Relaxed structures: B2AlAsSb2

Films of B2AlAsSb2 with (11-20) faces were cut to different thicknesses. Each has the bulk's composition, and bare surfaces. Indices refer to the conventional cell of the ordered crystal (P3m1). The in-plane lattice was held at the bulk's, and all atoms relaxed.

The (11-20) surface of B2AlAsSb2 (P3m1), 3.8 Å film, relaxed in PBEsol (GPAW):
12
Lattice="9.4544 0 0 0 6.5531 0 0 0 14.8924" pbc="T T F"
As 7.53 3.125 6.108
Sb 3.884 0.838 6.441
Sb 0.795 5.349 6.436
B 9.269 3.453 7.075
B 2.875 5.568 7.198
Al 6.375 1.326 7.292
Al 6.375 4.602 7.601
B 2.875 2.292 7.695
B 9.269 0.176 7.817
Sb 0.795 2.073 8.457
Sb 3.884 4.115 8.451
As 7.53 6.402 8.785

The (11-20) surface of B2AlAsSb2 (P3m1), 5.7 Å film, relaxed in PBEsol (GPAW):
18
Lattice="9.4544 0 0 0 6.5531 0 0 0 16.7849" pbc="T T F"
As 7.451 3.348 6.114
Sb 3.663 1.062 6.36
Sb 0.761 5.429 6.397
Al 6.29 1.311 6.836
B 9.264 3.44 6.966
B 2.899 5.626 7.069
Sb 0.798 2.047 8.392
B 3.08 2.021 8.392
Al 6.729 4.041 8.392
Sb 3.933 4.168 8.392
B 0.077 6.422 8.392
As 7.456 6.399 8.392
B 2.899 5.626 9.716
B 9.264 3.44 9.819
Al 6.29 1.311 9.949
Sb 3.663 1.062 10.425
Sb 0.761 5.429 10.388
As 7.451 3.348 10.671

The (11-20) surface of B2AlAsSb2 (P3m1), 7.6 Å film, relaxed in PBEsol (GPAW):
24
Lattice="9.4544 0 0 0 6.5531 0 0 0 18.6773" pbc="T T F"
As 7.495 3.309 6.033
Sb 3.659 1.087 6.421
Sb 0.719 5.466 6.431
Al 6.289 1.35 6.881
B 9.296 3.443 6.936
B 2.868 5.628 7.02
Al 6.562 4.184 8.168
Sb 0.779 2.101 8.437
B 3.045 2.112 8.412
Sb 3.848 4.237 8.413
As 7.418 6.441 8.433
B 0.021 6.514 8.402
As 7.418 3.164 10.244
Sb 0.779 5.378 10.24
Sb 3.848 0.961 10.264
B 0.021 3.237 10.275
B 3.045 5.388 10.265
Al 6.562 0.908 10.509
B 9.296 0.167 11.742
B 2.868 2.351 11.658
Al 6.289 4.626 11.796
Sb 0.719 2.189 12.247
Sb 3.659 4.364 12.256
As 7.495 0.032 12.644
